Relaxed structures: Si4Ge3C

One point defect at a time was put into strained Si4Ge3C: Ge vacancy (site 2 of 2); Ge-on-Si antisite. The perfect cell has 32 atoms. Its lattice was held, and the atoms relaxed.

Si4Ge3C (P-42m), under -3% of biaxial strain in the (001) plane, relaxed in PBEsol:
{"group": "P-42m", "cell": {"a": 5.085, "c": 5.355}, "sites": [["C", "1c", 0, 0, 0.5], ["Ge", "1b", 0.5, 0.5, 0.5], ["Ge", "2e", 0, 0.5, 0], ["Si", "4n", 0.221, 0.221, 0.2786]]}

A neutral Ge vacancy (site 2 of 2) in Si4Ge3C (P-42m), under -3% of biaxial strain in the (001) plane, 32-atom cell, relaxed in PBEsol:
{"group": "I-42m", "cell": {"a": 10.171, "c": 10.71}, "sites": [["C", "8i", 0.2464, 0.2464, 0.507], ["Ge", "2a", 0, 0, 0], ["Ge", "4c", 0, 0.5, 0], ["Ge", "16j", 0.004, 0.2369, 0.2585], ["Si", "8i", 0.1158, 0.1158, 0.4365], ["Si", "8i", 0.1437, 0.1437, 0.8908], ["Si", "16j", 0.1402, 0.3577, 0.1165]]}

A neutral Ge-on-Si antisite in Si4Ge3C (P-42m), under -3% of biaxial strain in the (001) plane, 32-atom cell, relaxed in PBEsol:
32
Lattice="-5.0854 5.0854 5.3551 5.0854 5.0854 -5.3551 -5.0854 -5.0854 -5.3551" pbc="T T T"
Si 1.117 1.41 -9.212
Si -1.116 1.426 -6.849
Si 1.124 3.667 -6.846
Ge -0.007 -0.006 -5.362
Ge -2.548 2.536 -5.362
Ge 2.539 2.541 -5.354
Ge -0.001 5.082 -5.354
Si -6.218 -1.425 -3.856
Si -3.964 1.43 -3.853
Si 1.115 1.409 -3.873
Si -6.201 3.662 -3.871
Si -1.133 3.657 -3.873
C -5.08 -2.538 -2.676
Ge -2.551 -0.008 -2.684
C -0.033 2.51 -2.713
C -5.081 2.552 -2.669
Ge -2.54 5.081 -2.678
Ge 2.574 5.117 -2.716
C 0.01 7.632 -2.669
Si -6.2 1.413 -1.498
Si -1.133 1.41 -1.505
Si -3.958 3.671 -1.487
Ge 1.15 3.693 -1.46
Si -1.129 6.513 -1.498
Si 1.128 8.755 -1.487
Ge -0.004 0.004 -0.007
Ge -7.59 2.5 0.037
Ge -2.539 2.539 -0.007
Ge -0.043 5.123 0.037
Si -3.966 1.427 1.485
Si -6.198 3.664 1.502
Ge -2.547 5.088 2.677
